Relaxed structures: ScCu6Si2

One point defect at a time was put into ScCu6Si2: Si vacancy; Si-on-Cu antisite (12-fold site); O interstitial. The perfect cell has 36 atoms. Its lattice was held, and the atoms relaxed.

ScCu6Si2 (P4/mmm), relaxed in r2SCAN:
{"group": "P4/mmm", "cell": {"a": 3.836, "c": 8.066}, "sites": [["Cu", "1b", 0, 0, 0.5], ["Cu", "1d", 0.5, 0.5, 0.5], ["Cu", "4i", 0, 0.5, 0.3009], ["Sc", "1a", 0, 0, 0], ["Si", "2h", 0.5, 0.5, 0.1417]]}

ScCu6Si2 (P4/mmm), relaxed in PBEsol:
{"group": "P4/mmm", "cell": {"a": 3.791, "c": 8.136}, "sites": [["Cu", "1b", 0, 0, 0.5], ["Cu", "1d", 0.5, 0.5, 0.5], ["Cu", "4i", 0, 0.5, 0.2999], ["Sc", "1a", 0, 0, 0], ["Si", "2h", 0.5, 0.5, 0.1397]]}

A neutral Si vacancy in ScCu6Si2 (P4/mmm), 36-atom cell, relaxed in r2SCAN:
{"group": "I4mm", "cell": {"a": 7.672, "c": 16.133}, "sites": [["Cu", "2a", 0, 0, 0.4987], ["Cu", "2a", 0, 0, 0.999], ["Cu", "4b", 0, 0.5, 0.0011], ["Cu", "8c", 0.2498, 0.2498, 0.4992], ["Cu", "8d", 0, 0.24, 0.3972], ["Cu", "8d", 0, 0.2419, 0.1023], ["Cu", "8d", 0, 0.2494, 0.5994], ["Cu", "8d", 0, 0.2515, 0.9001], ["Sc", "8c", 0.2476, 0.2476, 0.7485], ["Si", "2a", 0, 0, 0.1981], ["Si", "2a", 0, 0, 0.6794], ["Si", "2a", 0, 0, 0.8211], ["Si", "4b", 0, 0.5, 0.1777], ["Si", "4b", 0, 0.5, 0.3202]]}

A neutral Si vacancy in ScCu6Si2 (P4/mmm), 36-atom cell, relaxed in PBEsol:
{"group": "I4mm", "cell": {"a": 7.583, "c": 16.272}, "sites": [["Cu", "2a", 0, 0, 0.4985], ["Cu", "2a", 0, 0, 0.9993], ["Cu", "4b", 0, 0.5, 0.0005], ["Cu", "8c", 0.2498, 0.2498, 0.4992], ["Cu", "8d", 0, 0.2388, 0.3956], ["Cu", "8d", 0, 0.2413, 0.1033], ["Cu", "8d", 0, 0.2499, 0.5995], ["Cu", "8d", 0, 0.2512, 0.8997], ["Sc", "8c", 0.2468, 0.2468, 0.7488], ["Si", "2a", 0, 0, 0.2012], ["Si", "2a", 0, 0, 0.6798], ["Si", "2a", 0, 0, 0.8198], ["Si", "4b", 0, 0.5, 0.1788], ["Si", "4b", 0, 0.5, 0.3195]]}

A neutral Si-on-Cu antisite (12-fold site) in ScCu6Si2 (P4/mmm), 36-atom cell, relaxed in r2SCAN:
{"group": "I4/mmm", "cell": {"a": 7.672, "c": 16.133}, "sites": [["Cu", "2b", 0, 0, 0.5], ["Cu", "4c", 0, 0.5, 0], ["Cu", "8h", 0.2497, 0.2497, 0], ["Cu", "16n", 0, 0.2455, 0.1], ["Cu", "16n", 0, 0.2505, 0.4008], ["Sc", "4d", 0, 0.5, 0.25], ["Sc", "4e", 0, 0, 0.2508], ["Si", "2a", 0, 0, 0], ["Si", "16m", 0.2488, 0.2488, 0.3208]]}

A neutral Si-on-Cu antisite (12-fold site) in ScCu6Si2 (P4/mmm), 36-atom cell, relaxed in PBEsol:
{"group": "I4/mmm", "cell": {"a": 7.583, "c": 16.272}, "sites": [["Cu", "2b", 0, 0, 0.5], ["Cu", "4c", 0, 0.5, 0], ["Cu", "8h", 0.2492, 0.2492, 0], ["Cu", "16n", 0, 0.2466, 0.1006], ["Cu", "16n", 0, 0.2503, 0.4004], ["Sc", "4d", 0, 0.5, 0.25], ["Sc", "4e", 0, 0, 0.2507], ["Si", "2a", 0, 0, 0], ["Si", "16m", 0.2489, 0.2489, 0.3199]]}

A neutral O interstitial in ScCu6Si2 (P4/mmm), 36-atom cell, relaxed in r2SCAN:
{"group": "Imm2", "cell": {"a": 7.672, "b": 16.133, "c": 7.672}, "sites": [["Cu", "4d", 0, 0.1479, 0.2552], ["Cu", "4d", 0, 0.1517, 0.7519], ["Cu", "4d", 0, 0.2452, 0.0056], ["Cu", "4d", 0, 0.2502, 0.499], ["Cu", "4d", 0, 0.3395, 0.7576], ["Cu", "4d", 0, 0.3461, 0.2435], ["Cu", "8e", 0.2465, 0.2509, 0.2516], ["Cu", "8e", 0.2486, 0.3493, 0.9983], ["Cu", "8e", 0.2495, 0.3501, 0.5054], ["O", "2b", 0, 0.5, 0.6566], ["Sc", "4c", 0.2368, 0, 0.2565], ["Sc", "4c", 0.2495, 0.5, 0.253], ["Si", "4d", 0, 0.071, 0.0009], ["Si", "4d", 0, 0.0711, 0.5078], ["Si", "4d", 0, 0.4234, 0.4905], ["Si", "4d", 0, 0.429, 0.005]]}

A neutral O interstitial in ScCu6Si2 (P4/mmm), 36-atom cell, relaxed in PBEsol:
{"group": "Imm2", "cell": {"a": 7.583, "b": 16.272, "c": 7.583}, "sites": [["Cu", "4d", 0, 0.1475, 0.2546], ["Cu", "4d", 0, 0.1514, 0.7518], ["Cu", "4d", 0, 0.2456, 0.0051], ["Cu", "4d", 0, 0.2499, 0.4989], ["Cu", "4d", 0, 0.341, 0.7565], ["Cu", "4d", 0, 0.3464, 0.2443], ["Cu", "8e", 0.2469, 0.2507, 0.2516], ["Cu", "8e", 0.2487, 0.3499, 0.9985], ["Cu", "8e", 0.2493, 0.3506, 0.505], ["O", "2b", 0, 0.5, 0.6637], ["Sc", "4c", 0.235, 0, 0.2559], ["Sc", "4c", 0.25, 0.5, 0.2528], ["Si", "4d", 0, 0.0701, 0.5081], ["Si", "4d", 0, 0.0701, 0.9999], ["Si", "4d", 0, 0.4252, 0.49], ["Si", "4d", 0, 0.4299, 0.0055]]}
